Relaxed structures: LaPb2NbO6

Biaxial strain was applied to LaPb2NbO6 in the (001) plane. Positive strain is tensile. Indices refer to the conventional cell of the ordered crystal (Amm2). The atoms and the rest of the lattice relaxed, so that the only stress is the imposed one.

LaPb2NbO6 (Amm2), unstable to distortion according to a learned potential, relaxed in PBE (VASP):
{"group": "Amm2", "cell": {"a": 8.045, "b": 6.575, "c": 7.062}, "sites": [["La", "2b", 0.5, 0, 0.4936], ["Nb", "2a", 0, 0, 0.4719], ["O", "4c", 0.2159, 0, 0.5885], ["O", "4d", 0, 0.2244, 0.3201], ["O", "4e", 0.5, 0.2099, 0.8072], ["Pb", "4c", 0.2674, 0, 0.9084]]}

LaPb2NbO6 (Amm2), -1.5% biaxial strain in the (001) plane, relaxed in PBE (VASP):
{"group": "Amm2", "cell": {"a": 7.925, "b": 6.476, "c": 7.211}, "sites": [["La", "2b", 0.5, 0, 0.4945], ["Nb", "2a", 0, 0, 0.4716], ["O", "4c", 0.2148, 0, 0.5906], ["O", "4d", 0, 0.2283, 0.323], ["O", "4e", 0.5, 0.2132, 0.8046], ["Pb", "4c", 0.2654, 0, 0.9057]]}

LaPb2NbO6 (Amm2), -0.75% biaxial strain in the (001) plane, relaxed in PBE (VASP):
{"group": "Amm2", "cell": {"a": 7.985, "b": 6.526, "c": 7.136}, "sites": [["La", "2b", 0.5, 0, 0.4941], ["Nb", "2a", 0, 0, 0.4717], ["O", "4c", 0.2154, 0, 0.5896], ["O", "4d", 0, 0.2264, 0.3216], ["O", "4e", 0.5, 0.2115, 0.8059], ["Pb", "4c", 0.2664, 0, 0.907]]}

LaPb2NbO6 (Amm2), +0.75% biaxial strain in the (001) plane, relaxed in PBE (VASP):
{"group": "Amm2", "cell": {"a": 8.106, "b": 6.624, "c": 6.988}, "sites": [["La", "2b", 0.5, 0, 0.4932], ["Nb", "2a", 0, 0, 0.472], ["O", "4c", 0.2163, 0, 0.5875], ["O", "4d", 0, 0.2224, 0.3185], ["O", "4e", 0.5, 0.2083, 0.8085], ["Pb", "4c", 0.2686, 0, 0.9099]]}

LaPb2NbO6 (Amm2), +1.5% biaxial strain in the (001) plane, relaxed in PBE (VASP):
{"group": "Amm2", "cell": {"a": 8.166, "b": 6.674, "c": 6.917}, "sites": [["La", "2b", 0.5, 0, 0.4926], ["Nb", "2a", 0, 0, 0.4722], ["O", "4c", 0.2168, 0, 0.5866], ["O", "4d", 0, 0.2203, 0.317], ["O", "4e", 0.5, 0.2068, 0.8097], ["Pb", "4c", 0.2699, 0, 0.9113]]}

LaPb2NbO6 (Amm2), +1.5% biaxial strain in the (001) plane, other dimensions held, relaxed in PBE (VASP):
{"group": "Amm2", "cell": {"a": 8.166, "b": 6.674, "c": 7.062}, "sites": [["La", "2b", 0.5, 0, 0.4931], ["Nb", "2a", 0, 0, 0.4734], ["O", "4c", 0.2166, 0, 0.5869], ["O", "4d", 0, 0.2203, 0.3217], ["O", "4e", 0.5, 0.2088, 0.8094], ["Pb", "4c", 0.27, 0, 0.9058]]}
